Relaxed structures: LiTaRuSi

Films of LiTaRuSi with (110) faces were cut to different thicknesses. Each has the bulk's composition, and bare surfaces. The in-plane lattice was held at the bulk's, and all atoms relaxed.

LiTaRuSi (F-43m), relaxed in r2SCAN+SOC:
{"group": "F-43m", "cell": {"a": 6.008}, "sites": [["Li", "4a", 0, 0, 0], ["Ru", "4b", 0, 0, 0.5], ["Si", "4d", 0.25, 0.25, 0.75], ["Ta", "4c", 0.25, 0.25, 0.25]]}

The (110) surface of LiTaRuSi (F-43m), 6.4 Å film, relaxed in r2SCAN:
12
Lattice="6.0084 0 0 0 4.2486 0 0 0 17.2336" pbc="T T F"
Li 2.584 2.124 5.409
Ta 4.522 0 6.541
Si 1.544 0 6.551
Ru 0.053 2.124 6.63
Li 0.108 0 8.617
Ru 3.203 0 8.617
Ta 1.679 2.124 8.617
Si 4.642 2.124 8.617
Ru 0.053 2.124 10.604
Si 1.544 0 10.682
Ta 4.522 0 10.693
Li 2.584 2.124 11.825

The (110) surface of LiTaRuSi (F-43m), 6.4 Å film, relaxed in PBEsol:
12
Lattice="5.985 0 0 0 4.232 0 0 0 17.2336" pbc="T T F"
Li 2.58 2.116 5.431
Ta 4.512 0 6.537
Si 1.509 0 6.561
Ru 0.069 2.116 6.655
Li 0.096 0 8.617
Ru 3.196 0 8.617
Ta 1.683 2.116 8.617
Si 4.616 2.116 8.617
Ru 0.069 2.116 10.579
Si 1.509 0 10.673
Ta 4.512 0 10.697
Li 2.58 2.116 11.802

The (110) surface of LiTaRuSi (F-43m), 6.4 Å film, relaxed in r2SCAN+SOC:
12
Lattice="6.0076 0 0 0 4.248 0 0 0 17.2336" pbc="T T F"
Li 2.592 2.124 5.414
Ta 4.522 0 6.54
Si 1.545 0 6.555
Ru 0.05 2.124 6.626
Li 0.103 0 8.617
Ru 3.198 0 8.617
Ta 1.679 2.124 8.617
Si 4.636 2.124 8.617
Ru 0.05 2.124 10.607
Si 1.545 0 10.678
Ta 4.522 0 10.693
Li 2.592 2.124 11.82

The (110) surface of LiTaRuSi (F-43m), 10.6 Å film, relaxed in r2SCAN:
20
Lattice="6.0084 0 0 0 4.2486 0 0 0 21.4671" pbc="T T F"
Li 2.528 2.124 5.352
Si 1.51 0 6.534
Ta 4.447 0 6.557
Ru 5.985 2.124 6.598
Ta 1.611 2.124 8.534
Li 0.074 0 8.627
Ru 3.125 0 8.641
Si 4.581 2.124 8.6
Si 1.57 0 10.734
Ta 4.612 0 10.734
Ru 0.113 2.124 10.734
Li 3.065 2.124 10.734
Li 0.074 0 12.84
Ru 3.125 0 12.826
Ta 1.611 2.124 12.933
Si 4.581 2.124 12.867
Si 1.51 0 14.933
Ta 4.447 0 14.91
Ru 5.985 2.124 14.869
Li 2.528 2.124 16.115

The (110) surface of LiTaRuSi (F-43m), 10.6 Å film, relaxed in PBEsol:
20
Lattice="5.985 0 0 0 4.232 0 0 0 21.4671" pbc="T T F"
Li 2.529 2.116 5.392
Si 1.489 0 6.551
Ta 4.433 0 6.566
Ru 5.962 2.116 6.626
Ta 1.61 2.116 8.542
Li 0.071 0 8.635
Si 4.558 2.116 8.613
Ru 3.114 0 8.652
Si 1.566 0 10.734
Ta 4.595 0 10.734
Ru 0.115 2.116 10.734
Li 3.052 2.116 10.734
Li 0.071 0 12.833
Ru 3.114 0 12.816
Ta 1.61 2.116 12.926
Si 4.558 2.116 12.854
Ru 5.962 2.116 14.841
Si 1.489 0 14.917
Ta 4.433 0 14.901
Li 2.529 2.116 16.075

The (110) surface of LiTaRuSi (F-43m), 10.6 Å film, relaxed in r2SCAN+SOC:
20
Lattice="6.0076 0 0 0 4.248 0 0 0 21.4671" pbc="T T F"
Li 2.534 2.124 5.352
Si 1.511 0 6.538
Ta 4.446 0 6.557
Ru 5.983 2.124 6.596
Ta 1.61 2.124 8.534
Li 0.074 0 8.628
Ru 3.121 0 8.642
Si 4.58 2.124 8.6
Si 1.569 0 10.734
Ta 4.611 0 10.734
Ru 0.11 2.124 10.734
Li 3.063 2.124 10.734
Li 0.074 0 12.839
Ru 3.121 0 12.825
Ta 1.61 2.124 12.933
Si 4.58 2.124 12.867
Si 1.511 0 14.93
Ta 4.446 0 14.91
Ru 5.983 2.124 14.871
Li 2.534 2.124 16.115

The (110) surface of LiTaRuSi (F-43m), 14.8 Å film, relaxed in r2SCAN:
28
Lattice="6.0084 0 0 0 4.2486 0 0 0 25.7007" pbc="T T F"
Li 2.504 2.124 5.341
Si 1.491 0 6.533
Ta 4.424 0 6.547
Ru 5.955 2.124 6.585
Ta 1.582 2.124 8.522
Li 0.04 0 8.627
Ru 3.093 0 8.635
Si 4.55 2.124 8.587
Si 1.556 0 10.731
Ta 4.578 0 10.742
Ru 0.074 2.124 10.716
Li 3.054 2.124 10.704
Li 0.08 0 12.85
Ru 3.074 0 12.85
Ta 1.572 2.124 12.85
Si 4.577 2.124 12.85
Si 1.556 0 14.969
Ta 4.578 0 14.958
Ru 0.074 2.124 14.985
Li 3.054 2.124 14.997
Li 0.04 0 17.074
Ru 3.093 0 17.066
Si 4.55 2.124 17.113
Ta 1.582 2.124 17.179
Ru 5.955 2.124 19.116
Si 1.491 0 19.168
Ta 4.424 0 19.154
Li 2.504 2.124 20.36

The (110) surface of LiTaRuSi (F-43m), 14.8 Å film, relaxed in PBEsol:
28
Lattice="5.985 0 0 0 4.232 0 0 0 25.7007" pbc="T T F"
Li 2.498 2.116 5.39
Si 1.465 0 6.56
Ta 4.413 0 6.562
Ru 5.933 2.116 6.627
Ta 1.583 2.116 8.537
Li 0.036 0 8.645
Si 4.526 2.116 8.61
Ru 3.084 0 8.654
Si 1.552 0 10.737
Ru 0.076 2.116 10.726
Li 3.042 2.116 10.714
Ta 4.562 0 10.752
Li 0.082 0 12.85
Ru 3.062 0 12.85
Ta 1.566 2.116 12.85
Si 4.56 2.116 12.85
Ta 4.562 0 14.949
Si 1.552 0 14.964
Ru 0.076 2.116 14.975
Li 3.042 2.116 14.987
Ru 3.084 0 17.047
Li 0.036 0 17.056
Si 4.526 2.116 17.091
Ta 1.583 2.116 17.164
Si 1.465 0 19.141
Ta 4.413 0 19.138
Ru 5.933 2.116 19.073
Li 2.498 2.116 20.311

The (110) surface of LiTaRuSi (F-43m), 14.8 Å film, relaxed in r2SCAN+SOC:
28
Lattice="6.0076 0 0 0 4.248 0 0 0 25.7007" pbc="T T F"
Li 2.512 2.124 5.346
Si 1.489 0 6.535
Ta 4.422 0 6.548
Ru 5.954 2.124 6.582
Ta 1.582 2.124 8.523
Li 0.04 0 8.629
Ru 3.091 0 8.638
Si 4.55 2.124 8.588
Si 1.555 0 10.732
Ta 4.577 0 10.743
Ru 0.073 2.124 10.716
Li 3.053 2.124 10.704
Li 0.079 0 12.85
Ru 3.073 0 12.85
Ta 1.571 2.124 12.85
Si 4.577 2.124 12.85
Si 1.555 0 14.969
Ta 4.577 0 14.958
Ru 0.073 2.124 14.985
Li 3.053 2.124 14.997
Li 0.04 0 17.072
Ru 3.091 0 17.063
Si 4.55 2.124 17.113
Ta 1.582 2.124 17.178
Ru 5.954 2.124 19.118
Si 1.489 0 19.165
Ta 4.422 0 19.153
Li 2.512 2.124 20.354

The (110) surface of LiTaRuSi (F-43m), 19.1 Å film, relaxed in r2SCAN:
36
Lattice="6.0084 0 0 0 4.2486 0 0 0 29.9343" pbc="T T F"
Li 2.493 2.124 5.335
Si 1.478 0 6.525
Ta 4.409 0 6.54
Ru 5.938 2.124 6.577
Ta 1.568 2.124 8.514
Li 0.025 0 8.62
Ru 3.078 0 8.629
Si 4.535 2.124 8.58
Si 1.541 0 10.726
Ta 4.563 0 10.735
Ru 0.058 2.124 10.707
Li 3.039 2.124 10.694
Ru 3.057 0 12.85
Ta 1.555 2.124 12.839
Si 4.561 2.124 12.838
Li 0.058 0 12.85
Si 1.553 0 14.967
Ta 4.559 0 14.967
Ru 0.051 2.124 14.967
Li 3.056 2.124 14.967
Li 0.058 0 17.084
Ru 3.057 0 17.085
Ta 1.555 2.124 17.095
Si 4.561 2.124 17.096
Si 1.541 0 19.208
Ta 4.563 0 19.199
Ru 0.058 2.124 19.227
Li 3.039 2.124 19.24
Li 0.025 0 21.315
Ru 3.078 0 21.306
Ta 1.568 2.124 21.421
Si 4.535 2.124 21.354
Si 1.478 0 23.409
Ta 4.409 0 23.395
Ru 5.938 2.124 23.358
Li 2.493 2.124 24.599

The (110) surface of LiTaRuSi (F-43m), 19.1 Å film, relaxed in PBEsol:
36
Lattice="5.985 0 0 0 4.232 0 0 0 29.9343" pbc="T T F"
Li 2.493 2.116 5.394
Si 1.455 0 6.56
Ta 4.398 0 6.565
Ru 5.917 2.116 6.622
Ta 1.567 2.116 8.538
Li 0.022 0 8.645
Si 4.512 2.116 8.61
Ru 3.067 0 8.655
Si 1.536 0 10.74
Ru 0.059 2.116 10.725
Li 3.027 2.116 10.713
Ta 4.545 0 10.753
Ta 1.548 2.116 12.847
Si 4.543 2.116 12.847
Li 0.059 0 12.859
Ru 3.045 0 12.858
Si 1.546 0 14.967
Ta 4.541 0 14.967
Ru 0.051 2.116 14.967
Li 3.043 2.116 14.967
Li 0.059 0 17.075
Ru 3.045 0 17.076
Ta 1.548 2.116 17.087
Si 4.543 2.116 17.087
Si 1.536 0 19.194
Ta 4.545 0 19.181
Ru 0.059 2.116 19.209
Li 3.027 2.116 19.222
Li 0.022 0 21.289
Ru 3.067 0 21.279
Si 4.512 2.116 21.324
Ta 1.567 2.116 21.397
Ru 5.917 2.116 23.312
Si 1.455 0 23.375
Ta 4.398 0 23.369
Li 2.493 2.116 24.54

The (110) surface of LiTaRuSi (F-43m), 19.1 Å film, relaxed in r2SCAN+SOC:
36
Lattice="6.0076 0 0 0 4.248 0 0 0 29.9343" pbc="T T F"
Li 2.499 2.124 5.338
Si 1.477 0 6.528
Ta 4.408 0 6.541
Ru 5.938 2.124 6.574
Ta 1.567 2.124 8.514
Li 0.025 0 8.621
Ru 3.076 0 8.632
Si 4.535 2.124 8.58
Si 1.54 0 10.727
Ta 4.562 0 10.736
Ru 0.058 2.124 10.707
Li 3.038 2.124 10.695
Ta 1.554 2.124 12.839
Si 4.56 2.124 12.838
Li 0.058 0 12.851
Ru 3.057 0 12.85
Si 1.552 0 14.967
Ta 4.558 0 14.967
Ru 0.051 2.124 14.967
Li 3.055 2.124 14.967
Li 0.058 0 17.084
Ru 3.057 0 17.084
Ta 1.554 2.124 17.095
Si 4.56 2.124 17.096
Si 1.54 0 19.207
Ta 4.562 0 19.198
Ru 0.058 2.124 19.227
Li 3.038 2.124 19.24
Li 0.025 0 21.313
Ru 3.076 0 21.303
Ta 1.567 2.124 21.42
Si 4.535 2.124 21.354
Si 1.477 0 23.407
Ta 4.408 0 23.393
Ru 5.938 2.124 23.36
Li 2.499 2.124 24.597
